Relaxed structures: Pb5SSe4

In Pb5SSe4, a fraction x of the S atoms was replaced by Te. Every composition used one cell of 20 atoms with 2 of these sites, and the atoms and the lattice relaxed.

Pb5SSe4 (P-1), relaxed in HSE06 (VASP):
{"group": "P-1", "cell": {"a": 4.334, "b": 7.506, "c": 9.692, "alpha": 97.42, "beta": 102.91, "gamma": 106.78}, "sites": [["Pb", "1d", 0.5, 0, 0], ["Pb", "2i", 0.097, 0.3993, 0.7946], ["Pb", "2i", 0.307, 0.2103, 0.4035], ["S", "1g", 0, 0.5, 0.5], ["Se", "2i", 0.2004, 0.3026, 0.0983], ["Se", "2i", 0.3958, 0.094, 0.6974]]}

Pb5SSe4 (P-1), relaxed in PBEsol (VASP):
{"group": "P-1", "cell": {"a": 4.288, "b": 7.422, "c": 9.583, "alpha": 75.05, "beta": 77.12, "gamma": 73.22}, "sites": [["Pb", "1d", 0.5, 0, 0], ["Pb", "2i", 0.096, 0.2113, 0.5966], ["Pb", "2i", 0.3025, 0.6013, 0.7939], ["S", "1h", 0.5, 0.5, 0.5], ["Se", "2i", 0.1025, 0.6971, 0.0979], ["Se", "2i", 0.3021, 0.0932, 0.3028]]}

Pb5SSe4 (P-1), relaxed in r2SCAN (VASP):
{"group": "P-1", "cell": {"a": 4.341, "b": 7.514, "c": 9.702, "alpha": 75.04, "beta": 77.1, "gamma": 73.21}, "sites": [["Pb", "1d", 0.5, 0, 0], ["Pb", "2i", 0.0965, 0.2106, 0.5965], ["Pb", "2i", 0.3024, 0.6008, 0.7945], ["S", "1h", 0.5, 0.5, 0.5], ["Se", "2i", 0.1022, 0.6973, 0.0982], ["Se", "2i", 0.3018, 0.0938, 0.3026]]}

Pb10TeSSe8 (P-1), relaxed in PBEsol (VASP):
{"group": "P-1", "cell": {"a": 7.493, "b": 8.654, "c": 9.67, "alpha": 102.9, "beta": 97.44, "gamma": 106.78}, "sites": [["Pb", "2i", 0.0022, 0.7505, 0.0026], ["Pb", "2i", 0.1943, 0.1604, 0.401], ["Pb", "2i", 0.1983, 0.6366, 0.3966], ["Pb", "2i", 0.3982, 0.0554, 0.8106], ["Pb", "2i", 0.4033, 0.5467, 0.7928], ["S", "1h", 0.5, 0.5, 0.5], ["Se", "2i", 0.0946, 0.1991, 0.6999], ["Se", "2i", 0.1116, 0.703, 0.7021], ["Se", "2i", 0.2983, 0.1023, 0.1063], ["Se", "2i", 0.2992, 0.5976, 0.0961], ["Te", "1f", 0.5, 0, 0.5]]}

Pb10TeSSe8 (P-1), relaxed in r2SCAN (VASP):
{"group": "P-1", "cell": {"a": 7.588, "b": 8.76, "c": 9.792, "alpha": 102.93, "beta": 97.42, "gamma": 106.76}, "sites": [["Pb", "2i", 0.002, 0.7497, 0.0039], ["Pb", "2i", 0.1938, 0.1591, 0.4], ["Pb", "2i", 0.1986, 0.6371, 0.3969], ["Pb", "2i", 0.3978, 0.0545, 0.8103], ["Pb", "2i", 0.4036, 0.5476, 0.7927], ["S", "1h", 0.5, 0.5, 0.5], ["Se", "2i", 0.0953, 0.1994, 0.7001], ["Se", "2i", 0.111, 0.7025, 0.7019], ["Se", "2i", 0.2984, 0.1024, 0.1059], ["Se", "2i", 0.2991, 0.5977, 0.0964], ["Te", "1f", 0.5, 0, 0.5]]}

Pb5TeSe4 (P-1), relaxed in HSE06 (VASP):
{"group": "P-1", "cell": {"a": 4.411, "b": 7.637, "c": 9.87, "alpha": 97.39, "beta": 102.9, "gamma": 106.79}, "sites": [["Pb", "1d", 0.5, 0, 0], ["Pb", "2i", 0.1046, 0.401, 0.8084], ["Pb", "2i", 0.2872, 0.1819, 0.3922], ["Se", "2i", 0.1995, 0.295, 0.104], ["Se", "2i", 0.408, 0.111, 0.7052], ["Te", "1g", 0, 0.5, 0.5]]}

Pb5TeSe4 (P-1), relaxed in PBEsol (VASP):
{"group": "P-1", "cell": {"a": 4.365, "b": 7.551, "c": 9.753, "alpha": 75.06, "beta": 77.13, "gamma": 73.22}, "sites": [["Pb", "1d", 0.5, 0, 0], ["Pb", "2i", 0.1063, 0.1806, 0.6065], ["Pb", "2i", 0.2962, 0.5975, 0.8097], ["Se", "2i", 0.0952, 0.7053, 0.1044], ["Se", "2i", 0.2964, 0.1123, 0.2949], ["Te", "1h", 0.5, 0.5, 0.5]]}

Pb5TeSe4 (P-1), relaxed in r2SCAN (VASP):
{"group": "P-1", "cell": {"a": 4.42, "b": 7.647, "c": 9.883, "alpha": 75.09, "beta": 77.11, "gamma": 73.21}, "sites": [["Pb", "1d", 0.5, 0, 0], ["Pb", "2i", 0.1054, 0.1815, 0.6077], ["Pb", "2i", 0.2961, 0.5987, 0.8089], ["Se", "2i", 0.0955, 0.7051, 0.104], ["Se", "2i", 0.297, 0.1113, 0.2946], ["Te", "1h", 0.5, 0.5, 0.5]]}
